Relaxed structures: HfPd2Al

The crystal structure of HfPd2Al was changed from Fm-3m to P63/mmc, P4/mmm or Pmmn. The composition was held, and the atoms and the lattice relaxed within each structure's symmetry.

HfPd2Al (Fm-3m), relaxed in LAK (VASP):
{"group": "Fm-3m", "cell": {"a": 6.469}, "sites": [["Al", "4b", 0, 0, 0.5], ["Hf", "4a", 0, 0, 0], ["Pd", "8c", 0.25, 0.25, 0.25]]}

HfPd2Al (P63/mmc), relaxed in LAK (VASP):
{"group": "P6_3/mmc", "cell": {"a": 4.313, "c": 8.655}, "sites": [["Al", "2a", 0, 0, 0], ["Hf", "2c", "1/3", "2/3", 0.25], ["Pd", "4f", "1/3", "2/3", 0.5862]]}

HfPd2Al (P4/mmm), relaxed in LAK (VASP):
{"group": "P4/mmm", "cell": {"a": 3.076, "c": 7.048}, "sites": [["Al", "1d", 0.5, 0.5, 0.5], ["Hf", "1c", 0.5, 0.5, 0], ["Pd", "2g", 0, 0, 0.2809]]}

HfPd2Al (I4/mmm), relaxed in PBEsol (VASP):
{"group": "I4/mmm", "cell": {"a": 4.5, "c": 6.313}, "sites": [["Al", "2b", 0, 0, 0.5], ["Hf", "2a", 0, 0, 0], ["Pd", "4d", 0, 0.5, 0.25]]}

HfPd2Al (I4/mmm), relaxed in LAK (VASP):
{"group": "I4/mmm", "cell": {"a": 4.569, "c": 6.484}, "sites": [["Al", "2b", 0, 0, 0.5], ["Hf", "2a", 0, 0, 0], ["Pd", "4d", 0, 0.5, 0.25]]}
